Relaxed structures: BaAlGeH

A uniaxial stress strained BaAlGeH along [0001]. Positive strain is tensile. The atoms and the rest of the lattice relaxed, so that the only stress is the imposed one.

BaAlGeH (P3m1), relaxed in PBE (VASP):
{"group": "P3m1", "cell": {"a": 4.371, "c": 5.236}, "sites": [["Al", "1a", 0, 0, 0.6411], ["Ba", "1b", "1/3", "2/3", 0.1004], ["Ge", "1c", "2/3", "1/3", 0.5516], ["H", "1a", 0, 0, 0.973]]}

BaAlGeH (P3m1), -1.6% uniaxial strain along [0001], relaxed in PBEsol (Quantum ESPRESSO):
{"group": "P3m1", "cell": {"a": 4.342, "c": 5.021}, "sites": [["Al", "1a", 0, 0, 0.635], ["Ba", "1b", "1/3", "2/3", 0.0972], ["Ge", "1c", "2/3", "1/3", 0.5526], ["H", "1a", 0, 0, 0.9813]]}

BaAlGeH (P3m1), -1.6% uniaxial strain along [0001], relaxed in PBE (VASP):
{"group": "P3m1", "cell": {"a": 4.382, "c": 5.152}, "sites": [["Al", "1a", 0, 0, 0.6394], ["Ba", "1b", "1/3", "2/3", 0.0994], ["Ge", "1c", "2/3", "1/3", 0.5515], ["H", "1a", 0, 0, 0.9757]]}

BaAlGeH (P3m1), -0.8% uniaxial strain along [0001], relaxed in PBEsol (Quantum ESPRESSO):
{"group": "P3m1", "cell": {"a": 4.336, "c": 5.062}, "sites": [["Al", "1a", 0, 0, 0.636], ["Ba", "1b", "1/3", "2/3", 0.0977], ["Ge", "1c", "2/3", "1/3", 0.5525], ["H", "1a", 0, 0, 0.9797]]}

BaAlGeH (P3m1), -0.8% uniaxial strain along [0001], relaxed in PBE (VASP):
{"group": "P3m1", "cell": {"a": 4.376, "c": 5.194}, "sites": [["Al", "1a", 0, 0, 0.6402], ["Ba", "1b", "1/3", "2/3", 0.0999], ["Ge", "1c", "2/3", "1/3", 0.5515], ["H", "1a", 0, 0, 0.9743]]}

BaAlGeH (P3m1), +0.8% uniaxial strain along [0001], relaxed in PBEsol (Quantum ESPRESSO):
{"group": "P3m1", "cell": {"a": 4.323, "c": 5.143}, "sites": [["Al", "1a", 0, 0, 0.6379], ["Ba", "1b", "1/3", "2/3", 0.0989], ["Ge", "1c", "2/3", "1/3", 0.5524], ["H", "1a", 0, 0, 0.9768]]}

BaAlGeH (P3m1), +0.8% uniaxial strain along [0001], relaxed in PBE (VASP):
{"group": "P3m1", "cell": {"a": 4.366, "c": 5.278}, "sites": [["Al", "1a", 0, 0, 0.6418], ["Ba", "1b", "1/3", "2/3", 0.1009], ["Ge", "1c", "2/3", "1/3", 0.5517], ["H", "1a", 0, 0, 0.9716]]}

BaAlGeH (P3m1), +1.6% uniaxial strain along [0001], relaxed in PBEsol (Quantum ESPRESSO):
{"group": "P3m1", "cell": {"a": 4.319, "c": 5.184}, "sites": [["Al", "1a", 0, 0, 0.6387], ["Ba", "1b", "1/3", "2/3", 0.0994], ["Ge", "1c", "2/3", "1/3", 0.5526], ["H", "1a", 0, 0, 0.9753]]}

BaAlGeH (P3m1), +1.6% uniaxial strain along [0001], relaxed in PBE (VASP):
{"group": "P3m1", "cell": {"a": 4.361, "c": 5.32}, "sites": [["Al", "1a", 0, 0, 0.6426], ["Ba", "1b", "1/3", "2/3", 0.1013], ["Ge", "1c", "2/3", "1/3", 0.5518], ["H", "1a", 0, 0, 0.9703]]}

BaAlGeH (P3m1), +1.6% uniaxial strain along [0001], other dimensions held, relaxed in PBEsol (Quantum ESPRESSO):
{"group": "P3m1", "cell": {"a": 4.33, "c": 5.184}, "sites": [["Al", "1a", 0, 0, 0.6387], ["Ba", "1b", "1/3", "2/3", 0.0994], ["Ge", "1c", "2/3", "1/3", 0.5525], ["H", "1a", 0, 0, 0.9753]]}

BaAlGeH (P3m1), +1.6% uniaxial strain along [0001], other dimensions held, relaxed in PBE (VASP):
{"group": "P3m1", "cell": {"a": 4.371, "c": 5.32}, "sites": [["Al", "1a", 0, 0, 0.6426], ["Ba", "1b", "1/3", "2/3", 0.1013], ["Ge", "1c", "2/3", "1/3", 0.5517], ["H", "1a", 0, 0, 0.9703]]}
